Tetragonal CaMgSi2Al from first principles

This crystal was built from CaMgGa2Al (I-4m2) by replacing Ga by Si.

The geometry is from r2SCAN (our DFT code, 500 eV cutoff) under symmetry constraints. Values from PBEsol (our DFT code) follow a separate relaxation.

Computing times, on virtual CPUs of a shared Intel Xeon server
Method | k-points | One run
r2SCAN (our DFT code) | 9×9×9 | 68 s on 1 CPU
PBEsol (our DFT code) | 9×9×9 | 41 s on 1 CPU
MS1 (VASP) | 9×9×9 | not given
r2SCAN+D3(BJ) (VASP) | 9×9×9 | not given
HSE06 (our DFT code) | 7×7×7 | 2.2 min on 2 CPUs
One run is the wall time to compute the 5-atom cell from scratch, at fixed geometry with those k-points, plus any analysis of its bands, orbitals and charges, which differs between methods.

The plasma energy is the unscreened one, from the bands' slopes on the Fermi surface, which was sampled on a fine grid of its own, and not on the k-mesh. It is not the plasmon's energy, which is shifted by transitions between bands. Among metals that have been measured, Drude fits to optical data mostly come within 10% of such values for simple and noble metals. They are up to about 40% lower for transition metals and their compounds, and lower still for strongly correlated ones. The mean over directions is a root mean square, and can be far from the value in any one direction: here the values in the basal plane and along c differ by a factor of up to 1.7. The resistivity is only the part that phonons cause in a perfect, ordered crystal, by the Boltzmann equation with harmonic phonons and no thermal expansion. In tests, half of 74 compounds measured 1.1 to 2 times r2SCAN's value, or 1.2 to 2.1 times PBEsol's, in part from their defects. A quarter measured more, carbides often several times as much, and a few about a third less than was computed. The mean over directions is the inverse of the mean conductivity, and is near a polycrystal's value.

The crystal is tetragonal, I-4m2 (No. 119), with a = 4.235 Å, c = 11.097 Å. Its sites are Mg 2c (0, 1/2, 1/4); Al 2d (1/2, 0, 1/4); Ca 2a (0, 0, 0); Si 4e (0, 0, 0.3902).

Property | Method and value
Formation energy (eV/atom) | r2SCAN gives −0.293, PBEsol gives −0.293
Volume per atom (Å³) | r2SCAN gives 19.90, PBEsol gives 19.60
Resistivity from phonons at 300 K (mean over directions), in μΩ cm | r2SCAN gives 27.9, PBEsol gives 20.9
Drude plasma energy (mean over directions), in eV | r2SCAN gives 4.93, PBEsol gives 5.10

It has no band gap in r2SCAN. It has none in HSE06 either.

At 0 K, r2SCAN finds no imaginary vibration in a supercell of 135 atoms.